Orthorhombic V2AlFe5 from first principles

This crystal was derived from VAl3 (I4/mmm) by replacing 83.3% of the Al by Fe in an ordered pattern.

Structure relaxed by r2SCAN in the program VASP. Relaxed separately: the machine-learned potential MACE-MPA-0.

Computing times, on virtual CPUs of a shared Intel Xeon server
Method | k-points | One run
r2SCAN (VASP) | 9×9×8 | not given
MACE-MPA-0 | n/a | under 1 s on 1 CPU
PBEsol+DMFT (w2dynamics) | 8×8×8 | 22 min on 16 CPUs
One run is the wall time to compute the 8-atom cell from scratch, at fixed geometry with those k-points, plus any analysis of its bands, orbitals and charges, which differs between methods. DMFT's k-points and times are for primitive cells, which can have fewer atoms, and one run covers its bands and all the iterations of its loop.

A machine-learned potential finds that this structure, once disturbed, distorts and gains at least 50 meV per atom. r2SCAN tends to overstate a metal's moments. Bulk V2AlFe5 was computed with parallel spins. At its relaxed geometry under PBEsol, one antiparallel start ends about 65 meV per magnetic atom higher, and no other order was tried. That test may not hold for r2SCAN, which finds much larger moments.

The crystal is orthorhombic, C222 (No. 21), with a = 4.946 Å, b = 8.090 Å, c = 4.943 Å. Its sites are Fe 4k (1/4, 1/4, 0.217), 2d (0, 0, 1/2), 2c (0, 1/2, 1/2), 2a (0, 0, 0); Al 2b (0, 1/2, 0); V 4k (1/4, 1/4, 0.715).

At 0 K, MACE-MPA-0 finds it unstable against strain.

Property | Method and value
Formation energy (eV/atom) | MACE-MPA-0 gives −0.108
Volume per atom (Å³) | MACE-MPA-0 gives 11.81

Dynamical mean-field theory (PBEsol+DMFT in w2dynamics; U = 6.6 eV and J = 0.82 eV on Fe d; U = 4.9 eV and J = 0.64 eV on V d) describes the paramagnet at 600 K. Such results depend on U and J. The paramagnet is a bad metal, in which d electrons of Fe scatter too strongly to form quasiparticles, so it has no mass enhancement. It has unscreened d moments of up to 1.6 μB.